Relaxed structures from a DFT study of H on O's site in PbZrO3 (Pbam)

They can include metastable forms and reference structures, such as a clean host or a free molecule. Learned potentials proposed many of the starting structures, and made any amorphous part.

A periodic cell (HO47Pb16Zr16, charge +1), relaxed in r2SCAN:
80
Lattice="-5.9157 0 8.2202 5.9157 0 8.2202 0 11.8259 0" pbc="T T T"
O 0.174 2.851 1.815
O -0.16 8.961 1.809
H -0.011 5.904 2.161
O -0.001 11.823 2.434
Pb 1.147 1.433 4.121
O -1.328 1.836 4.113
O 1.595 4.107 4.099
Pb -1.816 4.434 4.094
Pb 1.818 7.387 4.111
O -1.595 7.714 4.101
O 1.334 9.988 4.113
Pb -1.142 10.39 4.133
O 0.004 -0.001 5.78
O -2.947 5.895 5.795
O 2.956 5.922 5.794
O -2.95 11.82 6.018
O 2.965 11.82 6.021
Zr 4.38 1.466 6.149
O 0.008 5.917 6.096
Zr -1.534 1.466 6.171
Zr 1.428 4.441 6.153
Zr -1.424 7.38 6.157
Zr -4.374 10.354 6.15
Zr 1.54 10.359 6.173
O 0.184 2.826 6.412
O -2.767 3.095 6.408
O 3.164 3.117 6.373
O -3.162 8.703 6.379
O 2.764 8.717 6.402
O -0.187 9.005 6.403
Pb -1.691 4.423 8.144
Pb 1.695 7.399 8.148
O -1.163 1.126 8.222
O 4.741 1.143 8.214
Pb -4.719 1.49 8.189
Pb 1.222 1.538 8.221
Pb 4.166 4.378 8.249
O -4.16 4.795 8.221
O 1.789 4.77 8.218
O -1.782 7.05 8.22
O 4.165 7.022 8.223
Pb -1.216 10.279 8.229
Pb 4.725 10.331 8.196
O -4.736 10.683 8.213
O 1.168 10.694 8.221
Pb -4.161 7.443 8.257
O 0.198 2.816 10.029
O -2.764 3.096 10.01
O 3.152 3.089 10.048
O -3.135 8.745 10.041
O 2.777 8.737 10.006
O -0.185 8.996 10.03
Zr -1.512 1.447 10.279
Zr 4.379 1.458 10.279
Zr -4.361 4.338 10.261
Zr 1.425 4.444 10.274
Zr -1.422 7.377 10.277
Zr 4.366 7.488 10.263
Zr -4.377 10.362 10.28
Zr 1.514 10.375 10.279
O -2.961 0.013 10.414
O -0.002 5.905 10.437
O 2.953 11.82 10.414
O -3.012 5.945 10.629
O 3.002 5.89 10.632
O -0.001 11.822 10.653
O -1.321 1.854 12.324
O 1.645 4.077 12.33
O -1.641 7.744 12.332
O 1.325 9.969 12.324
Pb 1.165 1.488 12.351
Pb -1.756 4.484 12.4
Pb 1.759 7.334 12.404
Pb -1.159 10.335 12.357
O 0.004 11.824 14.017
O 0.003 5.91 14.178
Zr 1.428 4.439 14.396
Zr -1.423 7.379 14.398
O 0.198 2.811 14.6
O -0.198 9.015 14.599

A periodic cell (HO47Pb16Zr16, charge -1), relaxed in r2SCAN:
80
Lattice="-5.9157 0 8.2202 5.9157 0 8.2202 0 11.8259 0" pbc="T T T"
O -0.188 9.07 1.721
O 0.228 2.767 1.808
Zr 1.453 4.419 2.053
H -0.55 5.322 2.079
Zr -1.465 7.385 2.07
O -0.004 0.009 2.478
Pb 1.488 7.324 3.748
Pb -1.756 4.484 3.998
O -1.312 1.859 4.121
O 1.413 4.295 4.097
O -1.149 7.528 4.082
O 1.269 9.977 4.111
Pb 1.132 1.457 4.165
Pb -1.161 10.36 4.188
O -2.954 5.936 5.749
O -0.026 11.805 5.784
O 3.049 5.856 5.862
O 2.932 0.002 5.979
O -2.998 0.064 5.973
O -2.988 8.846 6.019
Zr 4.363 1.468 6.144
Zr 1.552 10.306 6.147
Zr -1.554 1.506 6.172
Zr 1.427 4.473 6.176
Zr -1.457 7.373 6.198
Zr -4.358 10.336 6.168
O 3.099 3.055 6.264
O -0.018 5.883 6.298
O 0.205 2.809 6.407
O -2.788 3.105 6.458
O 2.892 8.803 6.545
O -0.133 8.98 6.477
O -1.175 1.134 8.212
O 4.715 1.186 8.206
Pb -4.689 1.532 8.182
Pb 1.2 1.53 8.214
Pb 4.239 4.394 8.231
O 1.873 4.749 8.237
O -4.213 4.816 8.226
O 4.305 6.943 8.242
O -1.814 7.119 8.234
Pb 1.708 7.387 8.245
Pb -1.16 10.278 8.224
Pb 4.689 10.279 8.168
O -4.67 10.738 8.205
O 1.193 10.738 8.203
Pb -1.713 4.515 8.268
Pb -4.472 7.363 8.582
O -0.112 8.976 9.934
O 0.166 2.852 9.999
O -2.857 3.072 10.03
O 2.897 8.787 10.018
O 3.22 3.167 10.13
O -3.172 8.703 10.221
Zr -1.542 1.486 10.273
Zr 4.406 1.474 10.277
Zr 1.443 4.452 10.281
O 0.044 5.931 10.274
Zr -1.417 7.388 10.28
Zr -4.402 10.4 10.274
Zr 1.556 10.368 10.27
O -2.969 0.024 10.427
O 2.941 0.039 10.419
O -2.763 5.786 10.643
O -0.017 11.815 10.595
O 2.88 6.006 10.705
O -1.301 1.818 12.306
O 1.572 4.079 12.325
O -1.275 7.707 12.332
O 1.259 10.02 12.293
Pb -1.131 10.377 12.323
Pb 1.152 1.463 12.355
Pb -1.71 4.539 12.435
Pb 1.565 7.349 12.507
O -0.011 11.812 13.989
O 0.039 5.926 14.14
Zr 1.469 4.446 14.379
Zr -1.47 7.394 14.358
O 0.192 2.826 14.578
O -0.143 9.003 14.637

A periodic cell (HO47Pb16Zr16, charge -3), relaxed in r2SCAN:
80
Lattice="-5.9157 0 8.2202 5.9157 0 8.2202 0 11.8259 0" pbc="T T T"
H 0.434 6.377 1.481
O 0.232 2.747 1.835
O -0.147 8.962 1.821
Zr 1.263 4.61 2.05
Zr -1.283 7.242 2.058
O -0.047 11.77 2.4
Pb -1.442 4.571 3.82
Pb 1.186 1.542 4.04
Pb 1.403 7.169 4.021
O -1.247 1.76 4.11
O 1.502 4.069 4.098
O -1.606 7.69 4.128
O 1.278 10.038 4.118
Pb -1.129 10.381 4.096
O 2.957 5.877 5.775
O -3.06 6.016 5.924
O 0.003 11.806 5.894
O -2.972 0.03 5.996
O 0.032 5.924 5.959
O 3.028 11.745 6.013
Zr -1.541 1.496 6.139
Zr 4.376 1.48 6.185
O 2.958 2.9 6.183
Zr 1.48 4.416 6.213
Zr -1.42 7.359 6.192
Zr 1.572 10.327 6.152
Zr -4.356 10.365 6.18
O -3.004 8.862 6.341
O 0.114 2.851 6.458
O -2.893 3.002 6.499
O 2.894 8.791 6.534
O -0.116 8.952 6.466
Pb -4.26 7.306 7.994
O -1.211 1.145 8.231
O 4.694 1.112 8.226
Pb 1.181 1.525 8.155
Pb -4.678 1.566 8.222
O 1.704 4.72 8.235
O -1.751 7.027 8.228
Pb -1.174 10.24 8.193
Pb 4.706 10.215 8.222
O -4.698 10.694 8.224
O 1.232 10.683 8.233
Pb -1.764 4.382 8.267
O -4.109 4.771 8.254
O 4.097 6.987 8.25
Pb 1.776 7.428 8.295
Pb 4.468 4.543 8.396
O 0.228 2.733 10.037
O -0.113 8.934 9.967
O -2.756 3.129 10.135
O 2.843 8.726 10.089
O -3.041 8.801 10.095
O 3.168 3.112 10.189
Zr 4.377 1.447 10.264
Zr -1.553 1.451 10.268
Zr 1.419 4.43 10.286
O -0.102 5.808 10.3
Zr -1.464 7.377 10.311
Zr -4.366 10.314 10.271
Zr 1.553 10.32 10.273
O -3.007 0.038 10.446
O 2.915 0.017 10.467
O -2.999 5.942 10.728
O 2.875 5.949 10.665
O -0.034 11.762 10.661
Pb -1.851 4.379 12.228
Pb 1.133 1.468 12.264
O -1.271 1.807 12.322
O 1.251 4.139 12.349
Pb 1.847 7.41 12.29
O -1.251 7.668 12.35
O 1.304 9.969 12.334
Pb -1.13 10.343 12.37
O 0.003 11.804 13.986
Zr 1.461 4.417 14.328
Zr -1.474 7.334 14.337
O 0.015 5.915 14.553
O 0.146 2.827 14.712
O -0.135 8.956 14.702

A periodic cell (HO47Pb16Zr16, charge -2, atomic moments summing to 0.6 μB), relaxed in r2SCAN:
80
Lattice="-5.9157 0 8.2202 5.9157 0 8.2202 0 11.8259 0" pbc="T T T"
H 0.519 6.461 1.69
O 0.231 2.753 1.814
O -0.177 9 1.829
Zr 1.309 4.563 2.062
Zr -1.34 7.306 2.054
O -0.026 11.788 2.437
Pb -1.504 4.52 3.778
Pb 1.185 1.494 4.03
O -1.249 1.791 4.108
O 1.501 4.092 4.107
Pb 1.592 7.218 4.102
O -1.588 7.648 4.114
O 1.302 9.993 4.121
Pb -1.124 10.35 4.135
O 2.936 5.917 5.744
O 0.016 11.817 5.847
O -3.049 5.989 5.905
O -2.946 0.008 5.994
O 0.06 5.947 6.026
O 3.034 11.746 6.011
Zr -1.538 1.498 6.137
Zr 4.384 1.484 6.181
O 3.014 2.957 6.201
Zr 1.465 4.405 6.209
Zr -1.418 7.343 6.185
Zr 1.571 10.337 6.16
Zr -4.353 10.361 6.169
O -3.047 8.817 6.307
O -0.152 8.973 6.43
O 0.115 2.861 6.483
O -2.894 2.996 6.512
O 2.835 8.749 6.492
Pb -4.233 7.324 8.072
O -1.201 1.12 8.223
O 4.7 1.099 8.227
Pb 1.178 1.514 8.183
Pb -4.666 1.559 8.207
O 1.792 4.727 8.234
O -1.791 7.035 8.223
O 4.136 6.989 8.246
Pb 4.701 10.247 8.21
Pb -1.178 10.254 8.191
O -4.71 10.675 8.219
O 1.209 10.682 8.225
Pb -1.774 4.379 8.261
O -4.151 4.797 8.252
Pb 1.765 7.406 8.271
Pb 4.401 4.481 8.434
O 0.213 2.753 10.008
O -0.117 8.931 9.965
O -2.782 3.12 10.114
O 2.859 8.733 10.056
O -3.089 8.755 10.082
O 3.204 3.139 10.195
Zr -1.556 1.444 10.263
Zr 4.387 1.424 10.268
Zr 1.401 4.441 10.287
O -0.099 5.818 10.285
Zr -1.452 7.38 10.297
Zr -4.375 10.306 10.269
Zr 1.55 10.31 10.275
O -3.008 0.028 10.44
O 2.917 0.016 10.445
O -0.026 11.776 10.643
O -2.986 5.923 10.726
O 2.85 5.968 10.661
Pb 1.134 1.455 12.266
O -1.275 1.807 12.315
O 1.261 4.127 12.337
Pb -1.826 4.374 12.271
O -1.39 7.7 12.338
O 1.308 9.975 12.323
Pb 1.833 7.373 12.358
Pb -1.137 10.351 12.387
O 0.018 11.82 13.982
Zr 1.455 4.415 14.328
O 0.009 5.912 14.439
Zr -1.443 7.342 14.351
O 0.148 2.823 14.706
O -0.171 8.99 14.65

A periodic cell (HO47Pb16Zr16, atomic moments summing to 0.5 μB), relaxed in r2SCAN:
80
Lattice="-5.9157 0 8.2202 5.9157 0 8.2202 0 11.8259 0" pbc="T T T"
O 0.233 2.764 1.819
O -0.17 9.002 1.754
H -0.345 5.526 1.989
Zr -1.467 7.432 2.055
O -0.006 11.811 2.458
Pb 1.62 7.342 3.852
Pb -1.799 4.43 4.021
Pb 1.15 1.459 4.128
O -1.314 1.847 4.118
O 1.509 4.153 4.093
O -1.537 7.679 4.108
O 1.304 9.974 4.112
Pb -1.141 10.388 4.152
O -2.951 5.903 5.808
O 2.981 5.908 5.792
O 0.007 11.824 5.787
O -2.941 0.001 6.002
O 2.966 11.816 5.994
Zr 4.374 1.477 6.148
Zr -1.528 1.482 6.17
Zr 1.443 4.456 6.166
O 0.006 5.912 6.161
Zr -1.413 7.371 6.174
Zr 1.559 10.333 6.153
Zr -4.366 10.354 6.157
O 3.127 3.081 6.273
O -3.135 8.724 6.332
O 0.181 2.834 6.426
O -0.167 9 6.425
O -2.789 3.077 6.458
O 2.86 8.793 6.524
O -1.154 1.116 8.22
O 4.726 1.168 8.209
Pb -4.695 1.511 8.173
Pb 1.217 1.528 8.203
Pb -1.713 4.433 8.184
O 1.838 4.74 8.228
O -4.187 4.835 8.231
O 4.202 6.967 8.23
O -1.812 7.078 8.23
Pb 1.742 7.413 8.184
Pb -1.18 10.288 8.22
Pb 4.701 10.286 8.171
O -4.691 10.689 8.214
O 1.183 10.719 8.209
Pb 4.249 4.428 8.273
Pb -4.19 7.453 8.27
O 0.202 2.809 10.02
O -2.807 3.073 10.002
O 2.854 8.753 10.002
O -0.139 8.983 9.979
O 3.22 3.147 10.123
O -3.174 8.689 10.139
Zr -1.521 1.454 10.276
Zr 4.4 1.458 10.267
Zr -4.411 4.374 10.267
Zr 1.432 4.443 10.269
Zr -1.395 7.378 10.289
Zr -4.39 10.368 10.278
Zr 1.546 10.363 10.269
O -2.958 0.002 10.421
O 2.948 0.019 10.416
O 0.011 5.894 10.357
O 0.001 11.804 10.632
O -2.89 5.869 10.661
O 2.932 5.945 10.658
Pb 1.157 1.475 12.339
O -1.298 1.826 12.309
O 1.631 4.076 12.331
O -1.44 7.732 12.325
O 1.327 9.982 12.313
Pb -1.139 10.344 12.347
Pb -1.744 4.511 12.424
Pb 1.758 7.347 12.424
O 0.007 11.815 14.007
O 0.01 5.908 14.195
Zr 1.441 4.442 14.384
Zr -1.449 7.387 14.357
O 0.198 2.813 14.591
O -0.162 8.997 14.634

A periodic cell (HO47Pb16Zr16, charge +1), relaxed in r2SCAN:
80
Lattice="-5.9157 0 8.2202 5.9157 0 8.2202 0 11.8259 0" pbc="T T T"
O -0.099 8.947 1.684
O 0.182 2.82 1.797
Zr 1.424 4.438 2.054
Zr -1.408 7.382 2.056
O -0.021 5.885 2.234
Zr 1.498 10.33 2.161
O -0.013 11.777 2.328
O -1.32 1.791 4.114
O 1.621 4.072 4.11
Pb -1.803 4.421 4.06
Pb 1.787 7.28 4.138
O -1.633 7.778 4.097
O 1.36 9.972 4.121
Pb 1.138 1.498 4.188
Pb -1.209 10.364 4.252
O -2.966 5.92 5.772
O 2.939 5.933 5.792
O -0.006 11.811 5.784
O 2.905 0.035 6.024
O 0.007 5.916 5.999
O -2.921 11.745 6.072
Zr 4.376 1.446 6.157
Zr -1.556 1.458 6.178
Zr 1.415 4.438 6.169
Zr -1.432 7.369 6.165
Zr 1.539 10.353 6.196
O 0.206 2.779 6.35
O 3.16 3.108 6.35
O -0.213 9.03 6.345
O -2.782 3.071 6.407
O -3.127 8.768 6.474
O 2.826 8.775 6.476
O -1.161 1.144 8.22
O 4.696 1.18 8.22
Pb 1.218 1.516 8.217
Pb -4.752 1.569 8.213
Pb -1.765 4.389 8.216
Pb 4.182 4.351 8.218
O -4.128 4.742 8.219
O 1.767 4.722 8.219
O -1.74 7.023 8.22
O 4.137 6.996 8.22
Pb 1.783 7.422 8.222
Pb -4.193 7.462 8.223
Pb -1.289 10.283 8.222
Pb 4.689 10.286 8.218
H -4.754 10.678 8.219
O 1.16 10.685 8.219
O -2.773 3.08 10.037
O -3.122 8.773 9.965
O 2.831 8.78 9.962
O 0.213 2.773 10.093
O 3.168 3.114 10.093
O -0.208 9.024 10.092
Zr 1.539 10.353 10.244
Zr 4.377 1.445 10.281
Zr -1.557 1.457 10.26
Zr 1.415 4.439 10.268
Zr -1.433 7.369 10.276
O 2.898 0.043 10.414
O -0.001 5.908 10.444
O -2.927 11.75 10.368
O 2.933 5.939 10.647
O -2.972 5.925 10.667
O -0.01 11.809 10.654
Pb 1.139 1.5 12.243
Pb -1.21 10.365 12.191
O -1.32 1.788 12.325
O 1.623 4.071 12.328
Pb 1.789 7.282 12.309
O -1.634 7.779 12.344
O 1.356 9.976 12.319
Pb -1.804 4.42 12.365
O -0.011 11.778 14.12
O -0.013 5.892 14.202
Zr 1.499 10.331 14.279
Zr 1.425 4.439 14.382
Zr -1.407 7.381 14.384
O 0.176 2.826 14.644
O -0.102 8.95 14.754

A periodic cell (HO47Pb16Zr16, charge -1), relaxed in r2SCAN:
80
Lattice="-5.9157 0 8.2202 5.9157 0 8.2202 0 11.8259 0" pbc="T T T"
O -0.107 8.949 1.659
O 0.176 2.784 1.994
Zr 1.409 4.42 2.031
Zr -1.416 7.373 2.03
O 0.013 5.908 2.135
O -0.104 11.773 2.443
Pb 1.09 1.531 4.114
O -1.415 1.786 4.15
O 1.652 4.079 4.11
Pb -1.82 4.482 4.128
Pb 1.824 7.436 4.082
O -1.491 7.693 4.066
O 1.262 10.031 4.081
Pb -1.165 10.377 4.194
O -2.925 5.884 5.788
O 2.991 5.884 5.798
O -0.073 11.785 5.825
O 2.866 0.064 5.984
Zr 4.342 1.482 6.139
O 0.009 5.918 6.08
Zr -1.425 7.387 6.142
O -3.147 8.687 6.099
O -3.049 0.018 6.243
Zr -1.568 1.472 6.196
Zr 1.427 4.461 6.152
Zr -4.435 10.33 6.19
Zr 1.548 10.36 6.165
O 2.737 8.695 6.289
O 0.195 2.801 6.364
O -2.75 3.119 6.402
O 3.114 3.099 6.403
O -0.194 9.027 6.355
Pb -4.743 1.238 8.217
O -1.137 1.158 8.221
O 4.64 1.306 8.221
Pb 1.233 1.553 8.218
Pb -1.796 4.411 8.218
Pb 4.156 4.358 8.218
O -4.148 4.735 8.218
O 1.783 4.781 8.219
O 4.057 7.005 8.219
O -1.776 7.246 8.219
Pb 1.737 7.43 8.224
Pb -4.2 7.574 8.216
H -3.99 9.793 8.222
Pb -1.198 10.284 8.219
Pb 4.853 10.498 8.224
O 1.183 10.656 8.22
O -2.749 3.119 10.036
O 3.118 3.102 10.037
O 0.196 2.801 10.076
O -0.195 9.028 10.084
O -3.05 0.018 10.196
Zr -1.569 1.471 10.244
O 2.741 8.699 10.153
Zr 4.342 1.482 10.301
Zr 1.427 4.461 10.287
Zr -1.427 7.388 10.296
O -3.15 8.684 10.334
Zr -4.435 10.331 10.252
Zr 1.547 10.36 10.275
O 0.01 5.92 10.359
O 2.862 0.067 10.458
O -2.925 5.883 10.648
O 2.987 5.89 10.64
O -0.072 11.788 10.619
Pb -1.166 10.38 12.247
Pb 1.092 1.526 12.328
O -1.417 1.786 12.291
O 1.653 4.081 12.328
Pb -1.818 4.478 12.307
Pb 1.822 7.431 12.358
O -1.5 7.697 12.372
O 1.257 10.034 12.359
O -0.099 11.781 13.997
O 0.016 5.915 14.3
O 0.169 2.794 14.447
Zr 1.407 4.422 14.406
Zr -1.419 7.375 14.409
O -0.108 8.951 14.779

A periodic cell (HO47Pb16Zr16, atomic moments summing to 0.5 μB), relaxed in r2SCAN:
80
Lattice="-5.9157 0 8.2202 5.9157 0 8.2202 0 11.8259 0" pbc="T T T"
O -0.126 8.963 1.667
O 0.201 2.787 1.877
Zr 1.42 4.451 2.042
Zr -1.42 7.382 2.037
Zr 1.485 10.342 2.096
O 0.003 5.909 2.184
O -0.061 11.773 2.388
Pb 1.108 1.539 4.136
O -1.36 1.797 4.131
O 1.631 4.061 4.106
Pb -1.805 4.473 4.099
Pb 1.824 7.401 4.084
O -1.552 7.727 4.077
O 1.292 10.007 4.099
Pb -1.186 10.369 4.211
O -2.922 5.871 5.774
O 2.978 5.891 5.79
O -0.039 11.798 5.806
O 2.901 0.033 6.019
O 0.007 5.914 6.046
Zr 4.352 1.464 6.145
O -2.981 11.781 6.144
Zr -1.56 1.459 6.188
Zr 1.422 4.452 6.157
Zr -1.422 7.383 6.155
O -3.166 8.682 6.188
Zr 1.538 10.358 6.178
O 0.196 2.792 6.361
O -2.782 3.073 6.433
O 3.132 3.094 6.382
O 2.755 8.717 6.359
O -0.211 9.036 6.352
O -1.149 1.138 8.22
O 4.655 1.273 8.221
Pb -4.773 1.496 8.216
Pb 1.231 1.541 8.218
Pb -1.792 4.393 8.217
Pb 4.151 4.354 8.217
O -4.152 4.738 8.219
O 1.775 4.763 8.219
O 4.084 7.001 8.22
O -1.768 7.192 8.22
Pb 1.748 7.434 8.222
Pb -4.212 7.618 8.219
H -4.155 10.008 8.221
Pb -1.235 10.292 8.22
Pb 4.748 10.413 8.224
O 1.161 10.668 8.22
O -2.779 3.075 10.005
O 0.197 2.791 10.078
O 3.135 3.098 10.058
O 2.759 8.721 10.081
O -0.21 9.036 10.087
O -3.167 8.682 10.248
Zr -1.56 1.458 10.251
Zr 4.351 1.464 10.294
Zr 1.422 4.451 10.281
Zr -1.423 7.384 10.284
Zr 1.538 10.359 10.262
O -2.982 11.781 10.296
O 2.898 0.036 10.421
O 0.005 5.913 10.393
O 2.973 5.896 10.649
O -0.039 11.8 10.636
O -2.923 5.871 10.663
Pb -1.187 10.37 12.227
Pb 1.11 1.534 12.304
O -1.361 1.798 12.308
O 1.631 4.062 12.332
Pb -1.804 4.472 12.336
O 1.288 10.009 12.341
Pb 1.822 7.398 12.357
O -1.557 7.729 12.362
O -0.058 11.778 14.052
O 0.006 5.914 14.253
Zr 1.485 10.341 14.345
Zr 1.42 4.452 14.395
Zr -1.421 7.383 14.402
O 0.197 2.793 14.565
O -0.128 8.966 14.773

A periodic cell (HO47Pb16Zr16, charge +1), relaxed in r2SCAN:
80
Lattice="-5.9157 0 8.2202 5.9157 0 8.2202 0 11.8259 0" pbc="T T T"
O 0.219 2.751 1.858
O -0.21 9.063 1.851
Zr 1.42 4.438 2.059
Zr -1.417 7.388 2.06
O -0.002 5.909 2.198
H -0.002 11.82 2.42
O -1.298 1.745 4.079
O 1.64 4.048 4.111
Pb -1.807 4.495 4.149
O -1.639 7.773 4.111
O 1.302 10.076 4.081
Pb 1.165 1.536 4.176
Pb 1.806 7.334 4.153
Pb -1.164 10.294 4.19
O -2.961 5.921 5.784
O 2.961 5.9 5.781
O 0.002 11.824 5.851
O 0.002 5.913 5.97
O -2.958 11.81 6.046
O 2.967 0.007 6.053
Zr -1.544 1.448 6.155
Zr 4.394 1.468 6.183
Zr 1.426 4.448 6.171
Zr -1.423 7.374 6.17
Zr -4.392 10.356 6.183
Zr 1.548 10.376 6.155
O -0.212 9.028 6.346
O 0.208 2.798 6.35
O -2.755 3.099 6.37
O 3.153 3.093 6.407
O -3.155 8.726 6.404
O 2.753 8.721 6.373
O 4.78 1.111 8.249
O -1.192 1.178 8.218
Pb -4.669 1.509 8.222
Pb 1.187 1.52 8.216
Pb -1.743 4.349 8.228
Pb 4.166 4.448 8.171
O -4.128 4.747 8.222
O 1.774 4.786 8.216
O -1.773 7.037 8.215
O 4.125 7.071 8.222
Pb -4.162 7.375 8.171
Pb 1.742 7.475 8.231
Pb -1.183 10.304 8.216
Pb 4.672 10.311 8.22
O 1.194 10.642 8.219
O -4.777 10.712 8.246
O 0.18 2.827 10.047
O -2.76 3.102 10.05
O 3.125 3.1 10.007
O -3.122 8.726 10.004
O -0.178 8.994 10.048
O 2.765 8.723 10.05
Zr -1.555 1.454 10.283
Zr 4.331 1.55 10.262
Zr 1.411 4.453 10.28
Zr -1.411 7.371 10.28
Zr -4.331 10.273 10.261
Zr 1.557 10.369 10.284
O -3.025 0.025 10.383
O -0.003 5.909 10.42
O 3.021 11.804 10.383
O -0.001 11.823 10.623
O -2.975 5.91 10.667
O 2.971 5.916 10.668
Pb 1.132 1.474 12.33
O -1.338 1.812 12.336
O 1.629 4.083 12.328
Pb -1.796 4.422 12.313
Pb 1.798 7.404 12.317
O -1.629 7.74 12.329
O 1.339 10.011 12.336
Pb -1.132 10.351 12.334
O 0.003 0 14.007
O -0.002 5.91 14.294
Zr 1.418 4.432 14.375
Zr -1.418 7.39 14.376
O 0.192 2.812 14.619
O -0.193 9.011 14.618

A periodic cell (HO47Pb16Zr16, charge -1), relaxed in r2SCAN:
80
Lattice="-5.9157 0 8.2202 5.9157 0 8.2202 0 11.8259 0" pbc="T T T"
H -0.02 11.816 1.246
O 0.255 2.709 1.963
O -0.275 9.119 1.967
Zr 1.411 4.426 2.067
Zr -1.418 7.395 2.069
O -0.005 5.909 2.203
Pb 1.144 1.219 3.969
Pb -1.79 4.446 4.049
Pb -1.15 10.593 3.985
O -1.503 1.833 4.15
O 1.587 4.19 4.122
Pb 1.788 7.349 4.105
O -1.599 7.625 4.123
O 1.453 9.996 4.145
O -2.931 5.857 5.822
O 2.954 5.931 5.81
O -0.004 0.001 5.895
Zr 4.31 1.441 6.133
O 0.023 5.93 6.11
Zr -4.328 10.363 6.135
O -2.995 0.049 6.162
Zr -1.536 1.498 6.166
O 3.148 3.147 6.249
Zr 1.388 4.417 6.154
Zr -1.401 7.383 6.152
O -3.174 8.655 6.247
Zr 1.517 10.313 6.166
O 2.997 11.74 6.153
O 2.776 8.712 6.441
O 0.085 2.893 6.518
O -2.833 3.059 6.496
O -0.127 8.941 6.522
Pb -4.739 1.471 8.008
Pb 4.737 10.362 8.045
O 4.493 1.663 8.185
Pb 4.173 4.178 8.182
Pb -1.78 4.35 8.21
O -4.2 4.707 8.241
O 1.813 4.665 8.23
O 4.191 7.141 8.239
O -1.826 7.154 8.232
Pb 1.764 7.452 8.21
Pb -4.18 7.607 8.186
O -4.528 10.145 8.186
O -1.215 1.18 8.258
Pb 1.138 1.499 8.269
Pb -1.165 10.291 8.257
O 1.2 10.634 8.252
O 0.219 2.8 10.145
O -2.717 3.13 10.112
O 2.704 8.681 10.12
O -0.231 9.02 10.138
O 3.171 3.091 10.17
O -3.172 8.731 10.165
Zr -1.58 1.418 10.286
Zr 4.435 1.486 10.266
Zr 1.434 4.475 10.262
Zr -1.444 7.338 10.267
Zr -4.438 10.31 10.263
Zr 1.559 10.388 10.284
O -3.137 0.084 10.387
O 0.001 5.912 10.387
O 3.119 11.727 10.379
O 0.011 0.014 10.465
O -2.965 5.909 10.661
O 2.961 5.906 10.653
O -1.248 1.68 12.334
Pb 1.154 1.677 12.258
O 1.65 4.061 12.332
O -1.65 7.758 12.332
Pb -1.17 10.12 12.293
O 1.238 10.136 12.333
Pb -1.864 4.391 12.36
Pb 1.856 7.416 12.358
O 0.014 5.925 14.219
Zr 1.43 4.473 14.403
Zr -1.432 7.34 14.41
O -0.223 9.022 14.445
O 0.187 2.82 14.469
O -0.001 0.004 14.581

A periodic cell (HO47Pb16Zr16, charge -3), relaxed in r2SCAN:
80
Lattice="-5.9157 0 8.2202 5.9157 0 8.2202 0 11.8259 0" pbc="T T T"
O 0.021 3.034 1.785
O -0.171 8.997 1.76
Zr -1.425 7.361 2.035
Zr -1.386 1.373 2.108
Zr 1.442 4.492 2.062
O 0.119 6.04 2.098
Zr 1.347 10.52 2.088
H -0.294 11.522 2.827
Pb 1.249 1.391 4.119
O -1.254 1.831 4.111
O 1.532 4.147 4.096
Pb -1.82 4.416 4.14
O -1.552 7.622 4.071
Pb 1.79 7.558 4.097
O 1.423 10.079 4.107
Pb -1.321 10.295 4.405
O 0.018 0.012 5.761
O -2.936 5.895 5.774
O 2.974 5.912 5.776
O -2.889 11.784 5.898
O 2.925 0.014 6.029
O 0.007 5.929 6.145
O -3.144 8.717 6.084
Zr -1.501 1.48 6.178
Zr 4.354 1.45 6.165
O 3.147 3.155 6.235
Zr 1.407 4.428 6.158
Zr -1.435 7.375 6.166
O -0.202 9.02 6.219
Zr 1.532 10.345 6.21
O -2.752 3.117 6.283
O 2.702 8.656 6.25
O 0.101 2.898 6.526
O -1.24 1.089 8.2
O 4.509 1.575 8.185
Pb -1.772 4.296 8.24
O -4.163 4.754 8.197
O 1.802 4.758 8.214
O 4.094 7.098 8.206
O -1.764 7.32 8.221
Pb 1.748 7.334 8.217
O -4.169 10.275 8.202
O 1.155 10.58 8.218
Pb 4.225 4.117 8.332
Pb -4.259 7.752 8.343
Pb 1.233 1.487 8.416
Pb -1.464 10.339 8.364
Pb 4.621 10.542 8.495
Pb -4.695 1.366 8.566
O 0.032 2.981 9.92
O -2.909 2.923 9.995
O 3.036 2.918 10.088
O 2.657 8.62 10.174
O -3.233 8.68 10.243
O -0.334 9.169 10.188
O 3.118 11.667 10.247
Zr -1.496 1.451 10.29
Zr 1.445 4.458 10.274
O 0.137 6.056 10.316
Zr -1.452 7.347 10.276
Zr 1.527 10.36 10.257
O -2.625 11.546 10.347
O 0.259 0.243 10.448
O -2.822 5.823 10.574
O 3.064 5.804 10.567
Pb -1.293 10.218 12.182
O -1.308 1.69 12.302
O 1.647 4.107 12.302
O -1.599 7.775 12.334
O 1.26 10.123 12.301
Pb 1.824 7.474 12.377
Pb 1.172 1.559 12.545
Pb -1.746 4.46 12.59
O -0.026 5.93 14.163
O 0.049 0.076 14.273
O 0.073 2.955 14.311
Zr 1.407 4.48 14.423
Zr -1.427 7.425 14.427
Zr 1.474 10.372 14.378
O -0.118 8.975 14.596
